Relaxed structures: C20H46N2O2Zn2

In C20H46N2O2Zn2, every C atom was replaced by Si or Ge. Each began in the structure of C20H46N2O2Zn2, and the atoms and the lattice relaxed within its symmetry.

Si20H46N2O2Zn2 (P-1), relaxed in rVV10:
{"group": "P-1", "cell": {"a": 9.746, "b": 10.803, "c": 11.013, "alpha": 84.23, "beta": 67.89, "gamma": 64.39}, "sites": [["H", "2i", 0.0028, 0.921, 0.0969], ["H", "2i", 0.0127, 0.4224, 0.5977], ["H", "2i", 0.0797, 0.3122, 0.3783], ["H", "2i", 0.0887, 0.7132, 0.9697], ["H", "2i", 0.1031, 0.9336, 0.2975], ["H", "2i", 0.1153, 0.8626, 0.737], ["H", "2i", 0.1174, 0.0627, 0.5037], ["H", "2i", 0.1652, 0.1144, 0.2368], ["H", "2i", 0.1656, 0.7879, 0.4698], ["H", "2i", 0.1966, 0.112, 0.9623], ["H", "2i", 0.2504, 0.5322, 0.5493], ["H", "2i", 0.3196, 0.2378, 0.5366], ["H", "2i", 0.3421, 0.8611, 0.014], ["H", "2i", 0.3536, 0.6091, 0.0385], ["H", "2i", 0.3561, 0.0264, 0.6491], ["H", "2i", 0.3609, 0.7529, 0.7851], ["H", "2i", 0.3622, 0.1407, 0.3055], ["H", "2i", 0.3798, 0.7944, 0.5606], ["H", "2i", 0.4107, 0.7511, 0.2004], ["H", "2i", 0.4198, 0.4881, 0.2215], ["H", "2i", 0.425, 0.1936, 0.7134], ["H", "2i", 0.4667, 0.4311, 0.6329], ["H", "2i", 0.48, 0.9395, 0.11], ["N", "2i", 0.1054, 0.2638, 0.7778], ["O", "2i", 0.1262, 0.4085, 0.0283], ["Si", "2i", 0.0418, 0.6667, 0.3008], ["Si", "2i", 0.0483, 0.8466, 0.4005], ["Si", "2i", 0.0507, 0.1825, 0.9248], ["Si", "2i", 0.218, 0.2153, 0.2654], ["Si", "2i", 0.2833, 0.3388, 0.0798], ["Si", "2i", 0.2875, 0.7532, 0.6875], ["Si", "2i", 0.2927, 0.536, 0.6662], ["Si", "2i", 0.3046, 0.5266, 0.1505], ["Si", "2i", 0.3107, 0.1767, 0.665], ["Si", "2i", 0.467, 0.8155, 0.0763], ["Zn", "2i", 0.1156, 0.4877, 0.8577]]}

Si20H46N2O2Zn2 (P-1), relaxed in r2SCAN+D3(BJ):
{"group": "P-1", "cell": {"a": 9.816, "b": 10.749, "c": 10.902, "alpha": 84.89, "beta": 67.45, "gamma": 65.33}, "sites": [["H", "2i", 0.0109, 0.4251, 0.603], ["H", "2i", 0.0206, 0.9032, 0.0909], ["H", "2i", 0.0824, 0.3141, 0.3781], ["H", "2i", 0.0939, 0.9359, 0.298], ["H", "2i", 0.1012, 0.6978, 0.9593], ["H", "2i", 0.1152, 0.8576, 0.7432], ["H", "2i", 0.1293, 0.0631, 0.5054], ["H", "2i", 0.1471, 0.7932, 0.4728], ["H", "2i", 0.1696, 0.1159, 0.2348], ["H", "2i", 0.1767, 0.124, 0.9731], ["H", "2i", 0.2513, 0.5294, 0.544], ["H", "2i", 0.312, 0.236, 0.5436], ["H", "2i", 0.3283, 0.0351, 0.6684], ["H", "2i", 0.3571, 0.6107, 0.0361], ["H", "2i", 0.3588, 0.747, 0.7846], ["H", "2i", 0.3591, 0.8573, 0.0091], ["H", "2i", 0.3628, 0.1513, 0.2978], ["H", "2i", 0.3731, 0.7898, 0.5609], ["H", "2i", 0.4062, 0.7574, 0.2048], ["H", "2i", 0.412, 0.198, 0.7219], ["H", "2i", 0.4138, 0.4894, 0.2213], ["H", "2i", 0.4564, 0.4321, 0.6326], ["H", "2i", 0.4887, 0.9383, 0.111], ["N", "2i", 0.0952, 0.2779, 0.7886], ["O", "2i", 0.1245, 0.4119, 0.0263], ["Si", "2i", 0.0351, 0.1969, 0.9352], ["Si", "2i", 0.0367, 0.8491, 0.3999], ["Si", "2i", 0.0433, 0.664, 0.2955], ["Si", "2i", 0.2185, 0.2206, 0.2617], ["Si", "2i", 0.2789, 0.3434, 0.0744], ["Si", "2i", 0.2833, 0.7477, 0.6892], ["Si", "2i", 0.2841, 0.5328, 0.6664], ["Si", "2i", 0.2966, 0.1827, 0.6757], ["Si", "2i", 0.3053, 0.528, 0.1466], ["Si", "2i", 0.474, 0.8144, 0.0784], ["Zn", "2i", 0.1079, 0.4766, 0.8542]]}

Ge20H46N2O2Zn2 (P-1), relaxed in rVV10:
{"group": "P-1", "cell": {"a": 9.72, "b": 11.01, "c": 11.081, "alpha": 83.87, "beta": 64.7, "gamma": 70.19}, "sites": [["Ge", "2i", 0.0511, 0.3951, 0.8519], ["Ge", "2i", 0.0567, 0.9337, 0.1858], ["Ge", "2i", 0.0585, 0.3018, 0.656], ["Ge", "2i", 0.2226, 0.2757, 0.2072], ["Ge", "2i", 0.2761, 0.6766, 0.5427], ["Ge", "2i", 0.2912, 0.6952, 0.7562], ["Ge", "2i", 0.3009, 0.084, 0.3291], ["Ge", "2i", 0.309, 0.6607, 0.1918], ["Ge", "2i", 0.3231, 0.1479, 0.5241], ["Ge", "2i", 0.4536, 0.0797, 0.8235], ["H", "2i", 0.0046, 0.4094, 0.5673], ["H", "2i", 0.0221, 0.8899, 0.0763], ["H", "2i", 0.091, 0.9603, 0.72], ["H", "2i", 0.0965, 0.3881, 0.3089], ["H", "2i", 0.0998, 0.2864, 0.9401], ["H", "2i", 0.1171, 0.511, 0.0612], ["H", "2i", 0.1216, 0.7416, 0.8735], ["H", "2i", 0.1456, 0.2464, 0.1221], ["H", "2i", 0.1745, 0.4679, 0.7998], ["H", "2i", 0.209, 0.9739, 0.1209], ["H", "2i", 0.231, 0.5505, 0.5571], ["H", "2i", 0.3051, 0.533, 0.2623], ["H", "2i", 0.3168, 0.02, 0.8728], ["H", "2i", 0.3296, 0.6498, 0.0464], ["H", "2i", 0.3512, 0.0306, 0.612], ["H", "2i", 0.3681, 0.3192, 0.115], ["H", "2i", 0.373, 0.7951, 0.7547], ["H", "2i", 0.3857, 0.566, 0.7979], ["H", "2i", 0.4063, 0.2059, 0.7535], ["H", "2i", 0.4395, 0.7065, 0.1957], ["H", "2i", 0.4506, 0.213, 0.498], ["H", "2i", 0.4567, 0.6318, 0.4403], ["H", "2i", 0.4725, 0.1131, 0.9464], ["N", "2i", 0.1012, 0.7867, 0.2908], ["O", "2i", 0.1248, 0.0312, 0.4088], ["Zn", "2i", 0.1043, 0.8564, 0.4711]]}

Ge20H46N2O2Zn2 (P-1), relaxed in r2SCAN+D3(BJ):
{"group": "P-1", "cell": {"a": 9.856, "b": 10.984, "c": 11.06, "alpha": 84.5, "beta": 64.75, "gamma": 69.5}, "sites": [["Ge", "2i", 0.04, 0.3969, 0.8512], ["Ge", "2i", 0.0509, 0.9362, 0.1924], ["Ge", "2i", 0.054, 0.2977, 0.658], ["Ge", "2i", 0.222, 0.2695, 0.2149], ["Ge", "2i", 0.2711, 0.6791, 0.5385], ["Ge", "2i", 0.2853, 0.6968, 0.7488], ["Ge", "2i", 0.2931, 0.0803, 0.336], ["Ge", "2i", 0.3021, 0.6668, 0.1923], ["Ge", "2i", 0.3155, 0.1461, 0.5269], ["Ge", "2i", 0.4629, 0.0791, 0.8178], ["H", "2i", 0.0021, 0.4024, 0.5693], ["H", "2i", 0.0114, 0.8945, 0.0869], ["H", "2i", 0.091, 0.9571, 0.7106], ["H", "2i", 0.0973, 0.2923, 0.936], ["H", "2i", 0.0981, 0.3851, 0.3129], ["H", "2i", 0.1199, 0.7406, 0.8664], ["H", "2i", 0.1283, 0.5138, 0.0609], ["H", "2i", 0.1511, 0.2423, 0.1263], ["H", "2i", 0.1511, 0.4758, 0.7983], ["H", "2i", 0.2005, 0.9728, 0.1248], ["H", "2i", 0.2337, 0.5524, 0.5486], ["H", "2i", 0.3033, 0.5386, 0.2576], ["H", "2i", 0.3216, 0.658, 0.0483], ["H", "2i", 0.3357, 0.015, 0.8637], ["H", "2i", 0.3512, 0.0309, 0.6112], ["H", "2i", 0.3604, 0.7975, 0.7492], ["H", "2i", 0.3685, 0.3064, 0.1272], ["H", "2i", 0.3831, 0.5682, 0.7849], ["H", "2i", 0.4085, 0.2049, 0.7536], ["H", "2i", 0.4271, 0.7133, 0.1976], ["H", "2i", 0.4357, 0.2146, 0.4968], ["H", "2i", 0.4482, 0.6366, 0.4379], ["H", "2i", 0.479, 0.1118, 0.9409], ["N", "2i", 0.0976, 0.7903, 0.2923], ["O", "2i", 0.1235, 0.029, 0.4129], ["Zn", "2i", 0.1003, 0.8576, 0.4702]]}
